Relaxed structures: In3PSb2

Films of In3PSb2 with (100) faces were cut to different thicknesses. Each has the bulk's composition, and bare surfaces. Indices refer to the conventional cell of the ordered crystal (I-4m2). On the cubic axes of the simpler crystal in which P and Sb aren't told apart, (100) is of the type {110}. The in-plane lattice was held at the bulk's, and all atoms relaxed.

The (100) surface of In3PSb2 (I-4m2), 4.5 Å film, relaxed in PBE (VASP):
12
Lattice="4.5354 0 0 0 19.2051 0 0 0 15.2625" pbc="T T F"
Sb 0 8.063 5.641
Sb 0 1.023 5.898
In 2.268 6.694 6.634
In 0 3.513 7.231
In 2.268 0.131 7.348
P 0 14.185 7.281
In 0 9.734 7.914
P 2.268 4.582 7.981
In 2.268 13.115 8.032
In 0 16.296 8.628
Sb 2.268 10.625 9.365
Sb 2.268 17.666 9.621

The (100) surface of In3PSb2 (I-4m2), 6.8 Å film, relaxed in PBE (VASP):
18
Lattice="4.5354 0 0 0 19.2051 0 0 0 17.5251" pbc="T T F"
Sb 0 1.836 6.132
Sb 0 7.869 6.149
P 0 14.421 6.43
In 2.268 0.331 6.881
In 2.268 13.184 6.917
In 2.268 6.407 6.974
In 0 3.095 8.763
P 2.268 4.548 8.763
In 0 9.168 8.763
Sb 2.268 10.962 8.763
In 0 15.596 8.763
Sb 2.268 17.372 8.763
In 2.268 0.331 10.644
In 2.268 6.407 10.551
In 2.268 13.184 10.608
P 0 14.421 11.095
Sb 0 1.836 11.393
Sb 0 7.869 11.376

The (100) surface of In3PSb2 (I-4m2), 9.1 Å film, relaxed in PBE (VASP):
24
Lattice="4.5354 0 0 0 19.2051 0 0 0 19.7876" pbc="T T F"
Sb 0 7.596 6.125
Sb 0 1.96 6.256
P 0 14.527 6.289
In 2.268 13.331 6.837
In 2.268 0.487 7.081
In 2.268 6.341 7.266
In 0 9.33 8.414
Sb 2.268 11.066 8.564
In 0 15.758 8.561
Sb 2.268 17.474 8.844
In 0 3.177 8.871
P 2.268 4.58 9.112
P 0 14.183 10.675
Sb 0 7.872 10.944
In 2.268 12.78 10.916
Sb 0 1.463 11.224
In 2.268 6.155 11.227
In 2.268 18.932 11.373
In 0 15.944 12.521
In 0 10.089 12.707
In 0 3.728 12.951
P 2.268 4.925 13.498
Sb 2.268 11.563 13.531
Sb 2.268 17.199 13.663
